Sr3HfPb2O9 (Cmmm)

Sr3HfPb2O9 was derived from Sr3HfTi2O9 (Cmmm; itself made from SrTiO3 by substitution) by replacing Ti by Pb.

VASP relaxed the cell in r2SCAN, with PBE PAW potentials (O, Sr_sv, Hf_pv, Pb_d), a 520 eV cutoff, Gaussian smearing of 0.02 eV. That geometry also served for mBJ (VASP). A copy was also relaxed with PBEsol (VASP).

Computing times, on virtual CPUs of a shared server
Method | k-points | One run
r2SCAN (VASP) | 5×5×7 | not given
r2SCAN (GPAW) | 5×5×7 | 57 min on 8 CPUs
PBEsol (VASP) | 5×5×7 | not given
mBJ (VASP) | 5×5×7 | not given
One run is the wall time to compute the 15-atom cell from scratch, at fixed geometry with those k-points, plus any analysis of its bands, orbitals and charges, which differs between methods.

A machine-learned potential finds that this structure, once disturbed, distorts and gains at least 53 meV per atom. Spin-orbit coupling is left out of the properties listed below, though the crystal holds Pb.

data_Sr3HfPb2O9
_symmetry_space_group_name_H-M 'Cmmm'
_symmetry_Int_Tables_number 65
_cell_length_a 5.919
_cell_length_b 17.862
_cell_length_c 4.181
_cell_angle_alpha 90
_cell_angle_beta 90
_cell_angle_gamma 90
loop_
_atom_site_label
_atom_site_fract_x
_atom_site_fract_y
_atom_site_fract_z
O1 0 0.1515 0
O2 0.2599 0.0814 0.5
O3 0.25 0.25 0.5
O4 0 0.5 0
Pb1 0 0.165 0.5
Sr1 0 0 0
Sr2 0 0.343 0
Hf1 0 0.5 0.5

Band gap (eV): r2SCAN gives 1.10, mBJ gives 1.43, PBEsol gives 0.69
Formation energy (eV/atom): r2SCAN gives −2.473, PBEsol gives −2.299
Volume per atom (Å³): r2SCAN gives 14.74, PBEsol gives 14.68
Harmonic-mean electron mass (m_e): r2SCAN gives 0.225, mBJ gives 0.248, PBEsol gives 0.211
Harmonic-mean hole mass (m_e): PBEsol gives 1.24

In r2SCAN the gap is nearly direct; the valence edge is mainly O p; the conduction edge is mainly Pb s and O p.

At 0 K, the machine-learned potential SevenNet-0 finds it unstable, with imaginary vibration at the zone centre (down to 158i cm⁻¹).